Crystal record: Ca2LaBiO6 (C2/m)

This crystal was built from Ba2LaNbO6 (C2/m) by replacing Ba by Ca, then replacing Nb by Bi.

Method
We optimised the atoms and lattice with plane-wave r2SCAN in our DFT code, keeping the symmetry. We then ran the hybrid HSE06 (VASP) on the result. For comparison we relaxed it with PBEsol (our DFT code).

Computing times, on virtual CPUs of a shared AMD EPYC server
Method | k-points | One run
r2SCAN (our DFT code) | 5×5×5 | 68 s on 1 CPU
PBEsol (our DFT code) | 5×5×5 | 36 s on 1 CPU
r2SCAN+D3(BJ)-ATM (our DFT code) | 5×5×5 | 36 s on 1 CPU
MGGAC (VASP) | 5×5×5 | not given
HSE06 (VASP) | 3×3×3 | not given
HISS (our DFT code) | 3×3×3 | 70 s on 1 CPU
One run is the wall time to compute the 10-atom cell from scratch, at fixed geometry with those k-points, plus any analysis of its bands, orbitals and charges, which differs between methods.

Spin-orbit coupling is left out of the properties listed below, though the crystal holds Bi.

Properties
Property | Method and value
Band gap (eV) | r2SCAN gives 2.07, HSE06 gives 3.07, PBEsol gives 1.50
Formation energy (eV/atom) | r2SCAN gives −2.549, PBEsol gives −2.408
Volume per atom (Å³) | r2SCAN gives 15.17, PBEsol gives 14.99
Bulk modulus (GPa) | PBEsol gives 121
Harmonic-mean electron mass (m_e) | r2SCAN gives 0.587, PBEsol gives 0.557
Harmonic-mean hole mass (m_e) | r2SCAN gives 1.57, PBEsol gives 1.51

In r2SCAN the gap is indirect; the valence edge is mainly O p; the conduction edge is mainly O p and Bi s. Local-orbital vdW-DF2 in the program SIESTA disagrees on the volume per atom, giving 16.77 Å³.

Stability
At 0 K, r2SCAN finds it unstable, with imaginary vibration at the zone centre (down to 31i cm⁻¹).

Structure
{"space_group": "C2/m (No. 12)", "abc_angstrom": [10.197, 6.046, 5.882], "angles": [90, 123.21, 90], "sites": [["O", "4i", 0.2749, 0, 0.1287], ["O", "8j", 0.0822, 0.2593, 0.3509], ["Bi", "2d", 0, 0.5, 0.5], ["Ca", "4i", 0.2482, 0, 0.7083], ["La", "2a", 0, 0, 0]]}

Ca has 5 O at 2.33 to 2.43 Å; La has 6 O at 2.35 to 2.47 Å; Bi has 6 O at 2.10 to 2.13 Å.